NbAuZn (Cmcm)

This crystal was modelled from NbIrZn (Cmcm) by replacing Ir by Au.

Structure relaxed by PBEsol in our DFT code. Relaxed separately: the machine-learned potential MACE-MPA-0.

Computing times, on virtual CPUs of a shared Intel Xeon server
Method | k-points | One run
PBEsol (our DFT code) | 10×10×8 | 2.2 min on 1 CPU
MACE-MPA-0 | n/a | under 1 s on 1 CPU
PBEsol+DMFT (w2dynamics) | 10×10×6 | not given
One run is the wall time to compute the 6-atom cell from scratch, at fixed geometry with those k-points, plus any analysis of its bands, orbitals and charges, which differs between methods. DMFT's k-points and times are for primitive cells, which can have fewer atoms, and one run covers its bands and all the iterations of its loop.

A machine-learned potential finds that this structure, once disturbed, distorts and gains at least 72 meV per atom. The plasma energy is the unscreened one, from the bands' slopes on the Fermi surface, which was sampled on a fine grid of its own, and not on the k-mesh. It is not the plasmon's energy, which is shifted by transitions between bands. Among metals that have been measured, Drude fits to optical data mostly come within 10% of such values for simple and noble metals. They are up to about 40% lower for transition metals and their compounds, and lower still for strongly correlated ones. The mean over directions is a root mean square. Spin-orbit coupling can matter with Au: in tests on metals with 5d elements, it lowered the plasma energy by 5% typically and 17% at most. The product ρλ of resistivity and mean free path follows from the Fermi surface alone, which was sampled on a fine grid of its own, and not on the k-mesh. It assumes one mean free path λ for all electrons, and gives neither ρ nor λ by itself. The smaller it is, the less resistivity a thin film's or wire's surfaces add. As a guide to real films it is rough: among metals that have been measured, fits to resistivity against thickness match it for some, and are larger for most, at times tenfold. The mean over directions is a harmonic one. Spin-orbit coupling can matter with Au: in tests on W and Pt, it raised ρλ by 10 to 25%.

The crystal is orthorhombic (Cmcm). Its primitive cell in fractional coordinates:
a, b, c = 4.846, 4.846, 5.434 Å; α, β, γ = 90°, 90°, 128.81°
Zn 0 0 0
Zn 0 0 0.5
Nb 0.6969 0.3031 0.25
Nb 0.3031 0.6969 0.75
Au 0.3851 0.6149 0.25
Au 0.6149 0.3851 0.75

Method | Formation energy (eV/atom) | Volume per atom (Å³) | Drude plasma energy (mean over directions), in eV | Resistivity times mean free path, ρλ (mean over directions), in 10⁻¹⁶ Ω m²
PBEsol | 0.014 | 16.57 | 3.30 | 14.7
MACE-MPA-0 | 0.002 | 17.13 | n/a | n/a

It has no band gap in PBEsol, and the states at the Fermi level are mainly Nb d. In VASP, PBEsol gives a Drude plasma energy (mean over directions) of 3.13 eV and a resistivity times mean free path, ρλ (mean over directions) of 16.3 × 10⁻¹⁶ Ω m². r2SCAN in our DFT code has no result, as it relaxes the crystal to another structure. The hybrid HSE06 in our DFT code has no result, as it relaxes the crystal to another structure. Dynamical mean-field theory (PBEsol+DMFT in w2dynamics; U = 3 eV and J = 0.48 eV on Nb d) describes the paramagnet at 600 K. Such results depend on U and J. The paramagnet is a Fermi liquid. It has a mass enhancement of 1.2 and no large unscreened d moment.

At 0 K, PBEsol finds it unstable against strain.